Relaxed structures: Zr2N2O

Films of Zr2N2O with (101) faces were cut to different thicknesses. Each has the bulk's composition, and bare surfaces. Indices refer to the conventional cell of the ordered crystal (I4/mmm). The in-plane lattice was held at the bulk's, and all atoms relaxed.

The (101) surface of Zr2N2O (I4/mmm), 3.8 Å film, relaxed in HSE06:
5
Lattice="3.9976 0 0 -1.9988 5.8602 0 0 0 14.8758" pbc="T T F"
N 1.2 3.27 6.513
Zr -0.799 2.575 6.893
O 3.198 0.681 7.438
Zr 1.2 4.646 7.983
N -0.799 3.952 8.363

The (101) surface of Zr2N2O (I4/mmm), 3.8 Å film, relaxed in PBEsol:
5
Lattice="3.9904 0 0 -1.9952 5.8546 0 0 0 14.8758" pbc="T T F"
N 1.198 3.274 6.508
Zr -0.798 2.574 6.884
O 3.193 0.68 7.438
Zr 1.198 4.64 7.992
N -0.798 3.941 8.368

The (101) surface of Zr2N2O (I4/mmm), 3.8 Å film, relaxed in r2SCAN:
5
Lattice="4.013 0 0 -2.0065 5.8788 0 0 0 14.8758" pbc="T T F"
N 1.204 3.283 6.506
Zr -0.802 2.584 6.886
O 3.211 0.683 7.438
Zr 1.204 4.66 7.99
N -0.802 3.961 8.37

The (101) surface of Zr2N2O (I4/mmm), 7.5 Å film, relaxed in HSE06:
10
Lattice="3.9976 0 0 -1.9988 5.8602 0 0 0 18.6273" pbc="T T F"
N 1.2 3.229 6.527
Zr -0.799 2.571 6.855
O 3.198 0.692 7.395
Zr 1.2 4.693 8.046
N -0.799 3.914 8.393
N 1.2 4.668 10.235
Zr -0.799 3.889 10.582
O 3.198 2.031 11.232
Zr 3.198 0.151 11.772
N -0.799 5.354 12.1

The (101) surface of Zr2N2O (I4/mmm), 7.5 Å film, relaxed in PBEsol:
10
Lattice="3.9904 0 0 -1.9952 5.8546 0 0 0 18.6273" pbc="T T F"
N 1.198 3.241 6.523
Zr -0.798 2.581 6.852
O 3.193 0.702 7.405
Zr 1.198 4.696 8.052
N -0.798 3.915 8.395
N 1.198 4.66 10.232
Zr -0.798 3.878 10.575
O 3.193 2.018 11.222
Zr 3.193 0.139 11.776
N -0.798 5.333 12.105

The (101) surface of Zr2N2O (I4/mmm), 7.5 Å film, relaxed in r2SCAN:
10
Lattice="4.013 0 0 -2.0065 5.8788 0 0 0 18.6273" pbc="T T F"
N 1.204 3.246 6.512
Zr -0.802 2.586 6.842
O 3.211 0.7 7.398
Zr 1.204 4.712 8.044
N -0.802 3.93 8.389
N 1.204 4.68 10.239
Zr -0.802 3.898 10.584
O 3.211 2.031 11.23
Zr 3.211 0.145 11.785
N -0.802 5.364 12.116
